Relaxed structures: Na3VO4

Films of Na3VO4 with (100) faces were cut to different thicknesses. Each has the bulk's composition, and bare surfaces. Indices refer to the conventional cell of the ordered crystal (I-42m). The in-plane lattice was held at the bulk's, and all atoms relaxed.

The (100) surface of Na3VO4 (I-42m), 5.0 Å film, relaxed in PBEsol:
16
Lattice="4.9932 0 0 0 9.4959 0 0 0 17.4862" pbc="T T F"
Na 2.497 0 6.917
O 3.14 3.503 7.109
O 1.853 5.993 7.109
Na 0.038 2.707 7.817
Na 4.955 6.789 7.817
V 2.497 4.748 8.054
O 3.849 0.761 8.371
O 1.145 8.735 8.371
O 1.352 3.987 9.116
O 3.641 5.509 9.116
V 0 0 9.432
Na 2.535 2.041 9.669
Na 2.459 7.455 9.669
O 0.644 1.245 10.377
O 4.35 8.251 10.377
Na 0 4.748 10.569

The (100) surface of Na3VO4 (I-42m), 7.5 Å film, relaxed in PBEsol:
24
Lattice="4.9932 0 0 0 9.4959 0 0 0 19.9827" pbc="T T F"
O 3.187 3.529 6.504
O 1.806 5.967 6.504
Na 4.963 2.74 7.36
V 2.497 4.748 7.447
Na 0.03 6.756 7.36
Na 2.497 0 7.786
O 1.372 3.925 8.497
O 3.621 5.57 8.497
O 4.032 1.007 8.978
O 0.962 8.489 8.978
V 0 0 9.991
Na 2.497 2.66 9.991
Na 0 4.748 9.991
Na 2.497 6.836 9.991
O 0.962 1.007 11.005
O 4.032 8.489 11.005
O 3.621 3.925 11.486
O 1.372 5.57 11.486
Na 2.497 0 12.197
V 2.497 4.748 12.535
Na 0.03 2.74 12.623
Na 4.963 6.756 12.623
O 1.806 3.529 13.478
O 3.187 5.967 13.478

The (100) surface of Na3VO4 (I-42m), 10.0 Å film, relaxed in PBEsol:
32
Lattice="4.9932 0 0 0 9.4959 0 0 0 22.4793" pbc="T T F"
O 3.04 3.437 6.751
O 1.953 6.059 6.751
Na 4.979 2.829 7.488
Na 0.014 6.667 7.488
Na 2.497 0 7.559
V 2.497 4.748 7.682
O 4.035 1.019 8.747
O 1.295 4.086 8.74
O 3.698 5.41 8.74
O 0.958 8.476 8.747
V 0 0 9.754
Na 2.57 2.565 9.9
Na 2.423 6.931 9.9
Na 0 4.748 10.382
O 0.987 1.017 10.721
O 4.006 8.479 10.721
O 3.484 3.731 11.759
O 1.51 5.765 11.759
Na 2.497 0 12.098
Na 0.074 2.183 12.579
Na 4.919 7.313 12.579
V 2.497 4.748 12.726
O 3.792 0.662 13.739
O 1.538 3.729 13.732
O 3.455 5.767 13.732
O 1.201 8.834 13.739
V 0 0 14.798
Na 0 4.748 14.92
Na 2.482 1.919 14.992
Na 2.511 7.577 14.992
O 0.543 1.311 15.728
O 4.45 8.185 15.728

The (100) surface of Na3VO4 (I-42m), 12.5 Å film, relaxed in PBEsol:
40
Lattice="4.9932 0 0 0 9.4959 0 0 0 24.9759" pbc="T T F"
O 3.107 3.478 6.644
O 1.887 6.018 6.644
Na 4.984 2.793 7.401
Na 0.009 6.703 7.401
V 2.497 4.748 7.584
Na 2.497 0 7.717
O 1.328 4.002 8.631
O 3.665 5.494 8.631
O 4.084 1.047 8.85
O 0.91 8.449 8.85
V 0 0 9.878
Na 2.517 2.512 9.878
Na 2.476 6.984 9.878
Na 0 4.748 10.197
O 1.042 0.933 10.872
O 3.951 8.563 10.872
O 3.487 3.721 11.534
O 1.506 5.775 11.534
Na 2.497 0 12.488
Na 0 2.285 12.488
V 2.497 4.748 12.488
Na 0 7.211 12.488
O 1.506 3.721 13.442
O 3.487 5.775 13.442
O 3.951 0.933 14.104
O 1.042 8.563 14.104
Na 0 4.748 14.779
V 0 0 15.098
Na 2.476 2.512 15.098
Na 2.517 6.984 15.098
O 0.91 1.047 16.126
O 4.084 8.449 16.126
O 3.665 4.002 16.345
O 1.328 5.494 16.345
Na 2.497 0 17.259
V 2.497 4.748 17.392
Na 0.009 2.793 17.575
Na 4.984 6.703 17.575
O 1.887 3.478 18.332
O 3.107 6.018 18.332
